Ti3FeAl3Si2 (P-62m)

The starting structure is a calculated one from the Alexandria database (agm002328661).

r2SCAN: meta-GGA DFT (our DFT code), gave the structure
PBEsol: plane-wave DFT (our DFT code), relaxed for itself
MACE-MPA-0: machine-learned potential, relaxed for itself
HSE06: hybrid DFT (our DFT code), relaxed for itself

Computing times, on virtual CPUs of a shared AMD EPYC server
Method | k-points | One run
r2SCAN (our DFT code) | 5×5×8 | 30 s on 1 CPU
r2SCAN (VASP) | 5×5×8 | not given
PBEsol (our DFT code) | 5×5×8 | 22 s on 1 CPU
MS0 (VASP) | 5×5×8 | not given
SCAN (VASP) | 5×5×8 | not given
HSE06 (our DFT code) | 5×5×8 | 95 s on 2 CPUs
M06-SX (VASP) | 6×6×8 | not given
MACE-MPA-0 | n/a | under 1 s on 1 CPU
One run is the wall time to compute the 9-atom cell from scratch, at fixed geometry with those k-points, plus any analysis of its bands, orbitals and charges, which differs between methods. M06-SX (VASP) takes its exact exchange from every second k-point along each axis.

The properties listed below are for a state with no moment on Fe. HSE06 tends to make a metal's bands too wide and its moments too large, so a GGA is often nearer to measurement. The density of states is a broadened average over interpolated bands, and can be 20% or more from the value at the Fermi level itself.

data_Ti3FeAl3Si2
_symmetry_space_group_name_H-M 'P-62m'
_symmetry_Int_Tables_number 189
_cell_length_a 6.391
_cell_length_b 6.391
_cell_length_c 3.725
_cell_angle_alpha 90
_cell_angle_beta 90
_cell_angle_gamma 120
loop_
_atom_site_label
_atom_site_fract_x
_atom_site_fract_y
_atom_site_fract_z
Al1 0 0.7578 0.5
Si1 0.3333 0.6667 0.5
Ti1 0 0.3944 0
Fe1 0 0 0

At 0 K, PBEsol finds no imaginary vibration at the zone centre.

Property | Method and value
Formation energy (eV/atom) | r2SCAN gives −0.487, PBEsol gives −0.550, MACE-MPA-0 gives −0.555, HSE06 gives −0.404
Bulk modulus (GPa) | PBEsol gives 139, MACE-MPA-0 gives 140
Density of states within 0.4 eV of E_F (states/eV per atom) | r2SCAN gives 0.69, PBEsol gives 0.76, HSE06 gives 0.45
Shear modulus (GPa) | PBEsol gives 82, MACE-MPA-0 gives 69